Computed properties of Y4NiRu3Ga (Cm)

This crystal was modelled from Y4Co4Ga (C2/m) by replacing Co by Ni, then replacing 75% of the Ni by Ru in an ordered pattern.

How was it computed?
The geometry is from r2SCAN (our DFT code, 500 eV cutoff) under symmetry constraints. Single-point runs followed with the hybrid HSE06 (our DFT code). Values from PBEsol (our DFT code) follow a separate relaxation.

Computing times, on virtual CPUs of a shared AMD EPYC server
Method | k-points | One run
r2SCAN (our DFT code) | 8×8×4 | 2.5 min on 1 CPU
r2SCAN (VASP) | 8×8×4 | not given
PBEsol (our DFT code) | 8×8×4 | 1.8 min on 1 CPU
mBEEF (VASP) | 8×8×4 | not given
HSE06 (our DFT code) | 8×8×4 | 2.1 min on 8 CPUs
HSEsol (our DFT code) | 8×8×4 | 2.1 min on 8 CPUs
One run is the wall time to compute the 9-atom cell from scratch, at fixed geometry with those k-points, plus any analysis of its bands, orbitals and charges, which differs between methods.

The properties listed below are for a state with no moment on Ni. HSE06 tends to make a metal's bands too wide and its moments too large, so a GGA is often nearer to measurement. The density of states is a broadened average over interpolated bands, and can be 20% or more from the value at the Fermi level itself.

What does the calculation predict?
Method | Formation energy (eV/atom) | Volume per atom (Å³) | Density of states within 0.4 eV of E_F (states/eV per atom)
r2SCAN | −0.443 | 20.34 | 0.73
HSE06 | n/a | n/a | 0.49
PBEsol | −0.396 | 19.74 | 0.77

It has no band gap in r2SCAN. It has none in HSE06 or HSEsol either.

What is known of its stability?
At 0 K, the machine-learned potential MACE-MPA-0 finds no imaginary vibration in a supercell of 36 atoms. Its r2SCAN energy of mixing from Y4Ni4Ga and Y4Ru4Ga in the C2/m structure is −9 meV/atom.

Where are the atoms?
The crystal is monoclinic, Cm (No. 8), with a = 10.403 Å, b = 4.068 Å, c = 9.250 Å, β = 110.7°. Its sites are Ru 2a (0.5953, 0, 0.606), 2a (0.5421, 0, 0.858), 2a (0.4602, 0, 0.151); Ni 2a (0.3929, 0, 0.381); Ga 2a (0.0008, 0, 0.003); Y 2a (0.8943, 0, 0.617), 2a (0.1114, 0, 0.388), 2a (0.7542, 0, 0.160), 2a (0.2488, 0, 0.837).